Relaxed structures: Ga4Te3Se

Shear strain was applied to Ga4Te3Se between [0001] and [11-20]. The strain is the decrease of the right angle between them, in hundredths of a radian. Only the atoms relaxed in the strained cells.

Ga4Te3Se (P3m1), relaxed in HSE06+D3 (VASP):
{"group": "P3m1", "cell": {"a": 4.002, "c": 16.952}, "sites": [["Ga", "1a", 0, 0, 0.6817], ["Ga", "1a", 0, 0, 0.8257], ["Ga", "1c", "2/3", "1/3", 0.1706], ["Ga", "1c", "2/3", "1/3", 0.3151], ["Se", "1a", 0, 0, 0.109], ["Te", "1a", 0, 0, 0.3908], ["Te", "1c", "2/3", "1/3", 0.6057], ["Te", "1c", "2/3", "1/3", 0.9014]]}

Ga4Te3Se (P3m1), relaxed in rVV10 (our DFT code):
{"group": "P3m1", "cell": {"a": 4.095, "c": 16.659}, "sites": [["Ga", "1a", 0, 0, 0.6797], ["Ga", "1a", 0, 0, 0.8282], ["Ga", "1c", "2/3", "1/3", 0.168], ["Ga", "1c", "2/3", "1/3", 0.3171], ["Se", "1a", 0, 0, 0.1041], ["Te", "1a", 0, 0, 0.3955], ["Te", "1c", "2/3", "1/3", 0.6009], ["Te", "1c", "2/3", "1/3", 0.9065]]}

Ga4Te3Se (P3m1), relaxed in LDA (GPAW):
{"group": "P3m1", "cell": {"a": 3.953, "c": 16.247}, "sites": [["Ga", "1a", 0, 0, 0.6796], ["Ga", "1a", 0, 0, 0.8276], ["Ga", "1c", "2/3", "1/3", 0.1687], ["Ga", "1c", "2/3", "1/3", 0.3173], ["Se", "1a", 0, 0, 0.1035], ["Te", "1a", 0, 0, 0.3966], ["Te", "1c", "2/3", "1/3", 0.5998], ["Te", "1c", "2/3", "1/3", 0.9069]]}

Ga4Te3Se (P3m1), +0.75% shear strain between [0001] and [11-20], relaxed in HSE06+D3 (VASP):
8
Lattice="0.0078 2.0008 -3.4655 0.0078 2.0008 3.4655 16.9609 0.0611 0" pbc="T T T"
Ga 2.902 2.02 -1.154
Ga 5.353 2.015 -1.154
Te 15.295 2.038 -1.156
Te 10.281 2.053 -1.156
Se 1.85 0.023 0.001
Ga 11.562 0.047 -0.001
Te 6.643 4.011 0.001
Ga 14.019 4.044 -0.001

Ga4Te3Se (P3m1), +0.75% shear strain between [0001] and [11-20], relaxed in rVV10 (our DFT code):
8
Lattice="0.0077 2.0477 -3.5467 0.0077 2.0477 3.5467 16.6571 0.0625 0" pbc="T T T"
Ga 2.806 2.066 -1.182
Ga 5.29 2.063 -1.182
Te 10.017 2.099 -1.183
Te 15.108 2.088 -1.183
Se 1.733 0.022 0.001
Ga 11.322 0.047 -0.001
Te 6.603 4.106 0.001
Ga 13.811 4.14 -0.001

Ga4Te3Se (P3m1), +0.75% shear strain between [0001] and [11-20], relaxed in r2SCAN+D3(BJ) (our DFT code):
8
Lattice="0.0077 1.9992 -3.4626 0.0077 1.9992 3.4626 16.745 0.0611 0" pbc="T T T"
Ga 2.854 2.018 -1.153
Ga 5.285 2.014 -1.153
Te 15.127 2.037 -1.155
Te 10.133 2.05 -1.155
Se 1.801 0.022 0.001
Ga 11.415 0.046 -0.001
Te 6.575 4.008 0.001
Ga 13.851 4.041 -0.001

Ga4Te3Se (P3m1), +0.75% shear strain between [0001] and [11-20], relaxed in LDA (GPAW):
8
Lattice="0.0075 1.9766 -3.4236 0.0075 1.9766 3.4236 16.2457 0.0604 0" pbc="T T T"
Ga 2.748 1.996 -1.14
Ga 5.162 1.994 -1.14
Te 9.752 2.025 -1.143
Te 14.741 2.014 -1.143
Se 1.681 0.023 0.001
Ga 11.04 0.044 -0.001
Te 6.458 3.966 0.001
Ga 13.46 3.995 -0.001

Ga4Te3Se (P3m1), +1.5% shear strain between [0001] and [11-20], relaxed in HSE06+D3 (VASP):
8
Lattice="0.0156 2.0008 -3.4655 0.0156 2.0008 3.4655 16.9609 0.1222 0" pbc="T T T"
Ga 2.91 2.04 -1.151
Ga 5.361 2.029 -1.151
Te 10.29 2.105 -1.159
Te 15.302 2.075 -1.159
Se 1.85 0.047 0.004
Ga 11.563 0.094 -0.004
Te 6.659 4.02 0.004
Ga 14.035 4.086 -0.004

Ga4Te3Se (P3m1), +1.5% shear strain between [0001] and [11-20], relaxed in rVV10 (our DFT code):
8
Lattice="0.0153 2.0477 -3.5467 0.0153 2.0477 3.5467 16.6571 0.1251 0" pbc="T T T"
Ga 2.813 2.084 -1.18
Ga 5.297 2.079 -1.18
Te 15.116 2.128 -1.184
Te 10.025 2.151 -1.184
Se 1.733 0.043 0.002
Ga 11.323 0.094 -0.002
Te 6.618 4.117 0.002
Ga 13.827 4.185 -0.002

Ga4Te3Se (P3m1), +1.5% shear strain between [0001] and [11-20], relaxed in r2SCAN+D3(BJ) (our DFT code):
8
Lattice="0.0154 1.9992 -3.4626 0.0154 1.9992 3.4626 16.745 0.1221 0" pbc="T T T"
Ga 2.862 2.037 -1.15
Ga 5.293 2.029 -1.15
Te 10.141 2.101 -1.158
Te 15.134 2.075 -1.158
Se 1.802 0.045 0.004
Ga 11.415 0.092 -0.004
Te 6.591 4.019 0.004
Ga 13.866 4.083 -0.004

Ga4Te3Se (P3m1), +1.5% shear strain between [0001] and [11-20], relaxed in LDA (GPAW):
8
Lattice="0.015 1.9766 -3.4236 0.015 1.9766 3.4236 16.2457 0.1208 0" pbc="T T T"
Ga 2.756 2.014 -1.136
Ga 5.169 2.01 -1.136
Te 9.759 2.073 -1.146
Te 14.748 2.051 -1.147
Se 1.682 0.045 0.005
Ga 11.04 0.087 -0.005
Te 6.473 3.978 0.005
Ga 13.475 4.037 -0.005

Ga4Te3Se (P3m1), +2.25% shear strain between [0001] and [11-20], relaxed in HSE06+D3 (VASP):
8
Lattice="0.0234 2.0008 -3.4655 0.0234 2.0008 3.4655 16.9609 0.1833 0" pbc="T T T"
Te 15.31 2.11 -1.165
Te 10.298 2.155 -1.165
Ga 5.368 2.044 -1.146
Ga 2.918 2.062 -1.145
Se 1.85 0.073 0.01
Ga 11.563 0.14 -0.009
Te 6.674 4.03 0.009
Ga 14.05 4.126 -0.01

Ga4Te3Se (P3m1), +2.25% shear strain between [0001] and [11-20], relaxed in rVV10 (our DFT code):
8
Lattice="0.023 2.0477 -3.5467 0.023 2.0477 3.5467 16.6571 0.1876 0" pbc="T T T"
Ga 2.821 2.102 -1.178
Ga 5.305 2.094 -1.177
Te 10.033 2.203 -1.187
Te 15.123 2.168 -1.187
Se 1.733 0.065 0.005
Ga 11.323 0.142 -0.005
Te 6.632 4.128 0.005
Ga 13.842 4.229 -0.005

Ga4Te3Se (P3m1), +2.25% shear strain between [0001] and [11-20], relaxed in r2SCAN+D3(BJ) (our DFT code):
8
Lattice="0.0231 1.9992 -3.4626 0.0231 1.9992 3.4626 16.745 0.1832 0" pbc="T T T"
Te 15.142 2.112 -1.164
Te 10.149 2.151 -1.163
Ga 5.301 2.045 -1.145
Ga 2.87 2.056 -1.145
Se 1.802 0.069 0.009
Ga 11.415 0.138 -0.009
Te 6.606 4.03 0.009
Ga 13.881 4.125 -0.009

Ga4Te3Se (P3m1), +2.25% shear strain between [0001] and [11-20], relaxed in LDA (GPAW):
8
Lattice="0.0224 1.9766 -3.4236 0.0224 1.9766 3.4236 16.2457 0.1811 0" pbc="T T T"
Te 9.767 2.123 -1.153
Te 14.755 2.089 -1.153
Ga 2.764 2.032 -1.129
Ga 5.177 2.026 -1.13
Se 1.682 0.067 0.012
Ga 11.04 0.132 -0.011
Te 6.488 3.989 0.012
Ga 13.49 4.079 -0.012
